Computed properties of Co4Ni3Pd (P2/m)

Co4Ni3Pd was built from Co4Ni3Ag (P2/m; itself made from Ni by substitution) by replacing Ag by Pd.

How was it computed?
PBEsol: plane-wave DFT (VASP), gave the structure
MACE-MPA-0: machine-learned potential, relaxed for itself
r2SCAN: meta-GGA DFT (VASP), at the PBEsol geometry

Computing times, on virtual CPUs of a shared AMD EPYC server
Method | k-points | One run
PBEsol (VASP) | 8×14×5 | not given
r2SCAN (VASP) | 8×14×5 | not given
OFR2 (VASP) | 8×14×5 | not given
MACE-MPA-0 | n/a | under 1 s on 1 CPU
PBEsol+DMFT (w2dynamics) | 14×8×4 | 21 min on 16 CPUs
One run is the wall time to compute the 8-atom cell from scratch, at fixed geometry with those k-points, plus any analysis of its bands, orbitals and charges, which differs between methods. DMFT's k-points and times are for primitive cells, which can have fewer atoms, and one run covers its bands and all the iterations of its loop.

The spins were started parallel, and another order may lie lower.

Where are the atoms?
The crystal is monoclinic (P2/m). Its primitive cell in JSON:
{"lattice_angstrom": [[4.3467, 0.0, 0.0056], [0.0, 2.4975, 0.0], [-1.4385, 0.0, 8.1047]], "species": ["Co", "Co", "Co", "Co", "Ni", "Ni", "Ni", "Pd"], "fractional": [[0.7594, 0.5, 0.2456], [0.0, 0.5, 0.0], [0.2406, 0.5, 0.7544], [0.0, 0.0, 0.5], [0.7559, 0.0, 0.7602], [0.2441, 0.0, 0.2398], [0.5, 0.0, 0.0], [0.5, 0.5, 0.5]]}

What is known of its stability?
At 0 K, MACE-MPA-0 finds no imaginary vibration in a supercell of 64 atoms. In PBEsol it is unstable against its elements.

What does the calculation predict?
Property | PBEsol | MACE-MPA-0 | r2SCAN
Formation energy (eV/atom) | 0.051 | 0.054 | n/a
Spin moment per atom (μB) | 1.13 | n/a | 1.23
Volume per atom (Å³) | 11.00 | 11.62 | n/a
Bulk modulus (GPa) | n/a | 207 | n/a

It has no band gap in PBEsol, and the states at the Fermi level are mainly Co d and Ni d. Dynamical mean-field theory (PBEsol+DMFT in w2dynamics; U = 7.3 eV and J = 0.88 eV on Co d; U = 8.5 eV and J = 0.93 eV on Ni d; U = 5.1 eV and J = 0.7 eV on Pd d) describes the paramagnet at 600 K. Such results depend on U and J. The paramagnet is a metal whose quasiparticles are damped, so its mass enhancement is rough. It has a mass enhancement of 2.7 and unscreened d moments of up to 1.2 μB.